Relaxed structures: RbK2P

In RbK2P, one P atom in 8 was replaced by S, As or Bi. All runs used one cell of 32 atoms, in which the atoms and the lattice relaxed.

RbK2P (Fm-3m), relaxed in PBEsol+D3(BJ) (our DFT code):
{"group": "Fm-3m", "cell": {"a": 7.707}, "sites": [["K", "8c", 0.25, 0.25, 0.25], ["P", "4b", 0, 0, 0.5], ["Rb", "4a", 0, 0, 0]]}

RbK2P (Fm-3m), relaxed in rMS-RPBEl (VASP):
{"group": "Fm-3m", "cell": {"a": 8.268}, "sites": [["K", "8c", 0.25, 0.25, 0.25], ["P", "4b", 0, 0, 0.5], ["Rb", "4a", 0, 0, 0]]}

RbK2P (Fm-3m), relaxed in r2SCAN+D3(BJ) (our DFT code):
{"group": "Fm-3m", "cell": {"a": 7.894}, "sites": [["K", "8c", 0.25, 0.25, 0.25], ["P", "4b", 0, 0, 0.5], ["Rb", "4a", 0, 0, 0]]}

S substituting for P in RbK2P (Fm-3m), 1 in 8, spin-polarized, relaxed in r2SCAN (our DFT code):
{"group": "Fm-3m", "cell": {"a": 16.127}, "sites": [["K", "32f", 0.1231, 0.1231, 0.3769], ["K", "32f", 0.1281, 0.1281, 0.1281], ["P", "4a", 0, 0, 0], ["P", "24d", 0, 0.25, 0.25], ["Rb", "8c", 0.25, 0.25, 0.25], ["Rb", "24e", 0, 0, 0.2369], ["S", "4b", 0, 0, 0.5]]}

S substituting for P in RbK2P (Fm-3m), 1 in 8, spin-polarized, relaxed in PBEsol (GPAW):
{"group": "Fm-3m", "cell": {"a": 15.917}, "sites": [["K", "32f", 0.1237, 0.1237, 0.3763], ["K", "32f", 0.1276, 0.1276, 0.1276], ["P", "4a", 0, 0, 0], ["P", "24d", 0, 0.25, 0.25], ["Rb", "8c", 0.25, 0.25, 0.25], ["Rb", "24e", 0, 0, 0.2387], ["S", "4b", 0, 0, 0.5]]}

S substituting for P in RbK2P (Fm-3m), 1 in 8, spin-polarized, relaxed in PBEsol+D3(BJ) (our DFT code) (doubtful):
{"group": "Fm-3m", "cell": {"a": 15.435}, "sites": [["K", "32f", 0.1243, 0.1243, 0.3757], ["K", "32f", 0.1267, 0.1267, 0.1267], ["P", "4a", 0, 0, 0], ["P", "24d", 0, 0.25, 0.25], ["Rb", "8c", 0.25, 0.25, 0.25], ["Rb", "24e", 0, 0, 0.242], ["S", "4b", 0, 0, 0.5]]}

S substituting for P in RbK2P (Fm-3m), 1 in 8, spin-polarized, relaxed in rMS-RPBEl (VASP):
{"group": "Fm-3m", "cell": {"a": 16.725}, "sites": [["K", "32f", 0.1228, 0.1228, 0.3772], ["K", "32f", 0.1289, 0.1289, 0.1289], ["P", "4a", 0, 0, 0], ["P", "24d", 0, 0.25, 0.25], ["Rb", "8c", 0.25, 0.25, 0.25], ["Rb", "24e", 0, 0, 0.2348], ["S", "4b", 0, 0, 0.5]]}

S substituting for P in RbK2P (Fm-3m), 1 in 8, spin-polarized, relaxed in r2SCAN+D3(BJ) (our DFT code) (doubtful):
{"group": "Fm-3m", "cell": {"a": 15.819}, "sites": [["K", "32f", 0.1243, 0.1243, 0.3757], ["K", "32f", 0.1269, 0.1269, 0.1269], ["P", "4a", 0, 0, 0], ["P", "24d", 0, 0.25, 0.25], ["Rb", "8c", 0.25, 0.25, 0.25], ["Rb", "24e", 0, 0, 0.241], ["S", "4b", 0, 0, 0.5]]}

S substituting for P in RbK2P (Fm-3m), 1 in 8, spin-polarized, relaxed in HSE06 (VASP):
{"group": "Fm-3m", "cell": {"a": 16.209}, "sites": [["K", "32f", 0.1231, 0.1231, 0.3769], ["K", "32f", 0.1283, 0.1283, 0.1283], ["P", "4a", 0, 0, 0], ["P", "24d", 0, 0.25, 0.25], ["Rb", "8c", 0.25, 0.25, 0.25], ["Rb", "24e", 0, 0, 0.2363], ["S", "4b", 0, 0, 0.5]]}

As substituting for P in RbK2P (Fm-3m), 1 in 8, relaxed in r2SCAN (our DFT code):
{"group": "Fm-3m", "cell": {"a": 16.013}, "sites": [["As", "4b", 0, 0, 0.5], ["K", "32f", 0.1245, 0.1245, 0.1245], ["K", "32f", 0.1263, 0.1263, 0.3737], ["P", "4a", 0, 0, 0], ["P", "24d", 0, 0.25, 0.25], ["Rb", "8c", 0.25, 0.25, 0.25], ["Rb", "24e", 0, 0, 0.2511]]}

As substituting for P in RbK2P (Fm-3m), 1 in 8, relaxed in PBEsol (GPAW):
{"group": "Fm-3m", "cell": {"a": 15.874}, "sites": [["As", "4b", 0, 0, 0.5], ["K", "32f", 0.1244, 0.1244, 0.1244], ["K", "32f", 0.1264, 0.1264, 0.3736], ["P", "4a", 0, 0, 0], ["P", "24d", 0, 0.25, 0.25], ["Rb", "8c", 0.25, 0.25, 0.25], ["Rb", "24e", 0, 0, 0.2514]]}

As substituting for P in RbK2P (Fm-3m), 1 in 8, relaxed in PBEsol+D3(BJ) (our DFT code):
{"group": "Fm-3m", "cell": {"a": 15.452}, "sites": [["As", "4b", 0, 0, 0.5], ["K", "32f", 0.1246, 0.1246, 0.1246], ["K", "32f", 0.1263, 0.1263, 0.3737], ["P", "4a", 0, 0, 0], ["P", "24d", 0, 0.25, 0.25], ["Rb", "8c", 0.25, 0.25, 0.25], ["Rb", "24e", 0, 0, 0.2508]]}

As substituting for P in RbK2P (Fm-3m), 1 in 8, relaxed in rMS-RPBEl (VASP):
{"group": "Fm-3m", "cell": {"a": 16.584}, "sites": [["As", "4b", 0, 0, 0.5], ["K", "32f", 0.1243, 0.1243, 0.1243], ["K", "32f", 0.1265, 0.1265, 0.3735], ["P", "4a", 0, 0, 0], ["P", "24d", 0, 0.25, 0.25], ["Rb", "8c", 0.25, 0.25, 0.25], ["Rb", "24e", 0, 0, 0.2519]]}

As substituting for P in RbK2P (Fm-3m), 1 in 8, relaxed in r2SCAN+D3(BJ) (our DFT code):
{"group": "Fm-3m", "cell": {"a": 15.828}, "sites": [["As", "4b", 0, 0, 0.5], ["K", "32f", 0.1246, 0.1246, 0.1246], ["K", "32f", 0.1263, 0.1263, 0.3737], ["P", "4a", 0, 0, 0], ["P", "24d", 0, 0.25, 0.25], ["Rb", "8c", 0.25, 0.25, 0.25], ["Rb", "24e", 0, 0, 0.251]]}

As substituting for P in RbK2P (Fm-3m), 1 in 8, relaxed in HSE06 (VASP):
{"group": "Fm-3m", "cell": {"a": 16.085}, "sites": [["As", "4b", 0, 0, 0.5], ["K", "32f", 0.1244, 0.1244, 0.1244], ["K", "32f", 0.1264, 0.1264, 0.3736], ["P", "4a", 0, 0, 0], ["P", "24d", 0, 0.25, 0.25], ["Rb", "8c", 0.25, 0.25, 0.25], ["Rb", "24e", 0, 0, 0.2514]]}

Bi substituting for P in RbK2P (Fm-3m), 1 in 8, relaxed in r2SCAN (our DFT code):
{"group": "Fm-3m", "cell": {"a": 16.161}, "sites": [["Bi", "4b", 0, 0, 0.5], ["K", "32f", 0.1236, 0.1236, 0.1236], ["K", "32f", 0.1298, 0.1298, 0.3702], ["P", "4a", 0, 0, 0], ["P", "24d", 0, 0.25, 0.25], ["Rb", "8c", 0.25, 0.25, 0.25], ["Rb", "24e", 0, 0, 0.252]]}

Bi substituting for P in RbK2P (Fm-3m), 1 in 8, relaxed in PBEsol (GPAW):
{"group": "Fm-3m", "cell": {"a": 16.017}, "sites": [["Bi", "4b", 0, 0, 0.5], ["K", "32f", 0.1234, 0.1234, 0.1234], ["K", "32f", 0.1298, 0.1298, 0.3702], ["P", "4a", 0, 0, 0], ["P", "24d", 0, 0.25, 0.25], ["Rb", "8c", 0.25, 0.25, 0.25], ["Rb", "24e", 0, 0, 0.2527]]}

Bi substituting for P in RbK2P (Fm-3m), 1 in 8, relaxed in PBEsol+D3(BJ) (our DFT code):
{"group": "Fm-3m", "cell": {"a": 15.588}, "sites": [["Bi", "4b", 0, 0, 0.5], ["K", "32f", 0.1238, 0.1238, 0.1238], ["K", "32f", 0.1297, 0.1297, 0.3703], ["P", "4a", 0, 0, 0], ["P", "24d", 0, 0.25, 0.25], ["Rb", "8c", 0.25, 0.25, 0.25], ["Rb", "24e", 0, 0, 0.2514]]}

Bi substituting for P in RbK2P (Fm-3m), 1 in 8, relaxed in rMS-RPBEl (VASP):
{"group": "Fm-3m", "cell": {"a": 16.739}, "sites": [["Bi", "4b", 0, 0, 0.5], ["K", "32f", 0.1231, 0.1231, 0.1231], ["K", "32f", 0.1299, 0.1299, 0.3701], ["P", "4a", 0, 0, 0], ["P", "24d", 0, 0.25, 0.25], ["Rb", "8c", 0.25, 0.25, 0.25], ["Rb", "24e", 0, 0, 0.2539]]}

Bi substituting for P in RbK2P (Fm-3m), 1 in 8, relaxed in r2SCAN+D3(BJ) (our DFT code):
{"group": "Fm-3m", "cell": {"a": 15.973}, "sites": [["Bi", "4b", 0, 0, 0.5], ["K", "32f", 0.1237, 0.1237, 0.1237], ["K", "32f", 0.1297, 0.1297, 0.3703], ["P", "4a", 0, 0, 0], ["P", "24d", 0, 0.25, 0.25], ["Rb", "8c", 0.25, 0.25, 0.25], ["Rb", "24e", 0, 0, 0.2516]]}

Bi substituting for P in RbK2P (Fm-3m), 1 in 8, relaxed in HSE06 (VASP):
{"group": "Fm-3m", "cell": {"a": 16.235}, "sites": [["Bi", "4b", 0, 0, 0.5], ["K", "32f", 0.1235, 0.1235, 0.1235], ["K", "32f", 0.1298, 0.1298, 0.3702], ["P", "4a", 0, 0, 0], ["P", "24d", 0, 0.25, 0.25], ["Rb", "8c", 0.25, 0.25, 0.25], ["Rb", "24e", 0, 0, 0.2526]]}
